Relaxed structures: BiPO4

Hydrostatic pressure was applied to BiPO4. The atoms and the lattice relaxed at each pressure.

BiPO4 (Cmcm), relaxed in r2SCAN+D4:
{"group": "Cmcm", "cell": {"a": 6.971, "b": 6.364, "c": 7.167}, "sites": [["Bi", "4c", 0, 0.1342, 0.75], ["O", "8f", 0, 0.1902, 0.082], ["O", "8g", 0.1765, 0.487, 0.25], ["P", "4c", 0, 0.3436, 0.25]]}

BiPO4 (Cmcm), at 2 GPa, relaxed in r2SCAN:
{"group": "Cmcm", "cell": {"a": 6.955, "b": 6.339, "c": 7.141}, "sites": [["Bi", "4c", 0, 0.135, 0.75], ["O", "8f", 0, 0.192, 0.0813], ["O", "8g", 0.1767, 0.4896, 0.25], ["P", "4c", 0, 0.3454, 0.25]]}

BiPO4 (Cmcm), at 2 GPa, relaxed in PBEsol:
{"group": "Cmcm", "cell": {"a": 6.955, "b": 6.301, "c": 7.14}, "sites": [["Bi", "4c", 0, 0.1364, 0.75], ["O", "8f", 0, 0.1921, 0.0804], ["O", "8g", 0.1773, 0.4938, 0.25], ["P", "4c", 0, 0.3469, 0.25]]}

BiPO4 (Cmcm), at 4 GPa, relaxed in r2SCAN:
{"group": "Cmcm", "cell": {"a": 6.918, "b": 6.294, "c": 7.09}, "sites": [["Bi", "4c", 0, 0.1361, 0.75], ["O", "8f", 0, 0.1952, 0.0801], ["O", "8g", 0.1773, 0.4942, 0.25], ["P", "4c", 0, 0.3485, 0.25]]}

BiPO4 (Cmcm), at 4 GPa, relaxed in PBEsol:
{"group": "Cmcm", "cell": {"a": 6.916, "b": 6.26, "c": 7.09}, "sites": [["Bi", "4c", 0, 0.1371, 0.75], ["O", "8f", 0, 0.1951, 0.0792], ["O", "8g", 0.1779, 0.498, 0.25], ["P", "4c", 0, 0.3498, 0.25]]}

BiPO4 (Cmcm), at 6 GPa, relaxed in r2SCAN:
{"group": "Cmcm", "cell": {"a": 6.883, "b": 6.258, "c": 7.047}, "sites": [["Bi", "4c", 0, 0.1366, 0.75], ["O", "8f", 0, 0.198, 0.079], ["O", "8g", 0.1778, 0.4981, 0.25], ["P", "4c", 0, 0.3512, 0.25]]}

BiPO4 (Cmcm), at 8 GPa, relaxed in r2SCAN:
{"group": "Cmcm", "cell": {"a": 6.85, "b": 6.227, "c": 7.008}, "sites": [["Bi", "4c", 0, 0.1365, 0.75], ["O", "8f", 0, 0.2005, 0.0781], ["O", "8g", 0.1783, 0.4985, 0.75], ["P", "4c", 0, 0.3537, 0.25]]}

BiPO4 (Cmcm), at 8 GPa, relaxed in PBEsol:
{"group": "Cmcm", "cell": {"a": 6.844, "b": 6.196, "c": 7.007}, "sites": [["Bi", "4c", 0, 0.1368, 0.75], ["O", "8f", 0, 0.2001, 0.0774], ["O", "8g", 0.1791, 0.4951, 0.75], ["P", "4c", 0, 0.3548, 0.25]]}

BiPO4 (Cmcm), at 8 GPa, relaxed in r2SCAN+D4:
{"group": "Cmcm", "cell": {"a": 6.829, "b": 6.209, "c": 6.984}, "sites": [["Bi", "4c", 0, 0.1364, 0.75], ["O", "8f", 0, 0.2019, 0.0776], ["O", "8g", 0.1786, 0.4967, 0.75], ["P", "4c", 0, 0.3551, 0.25]]}
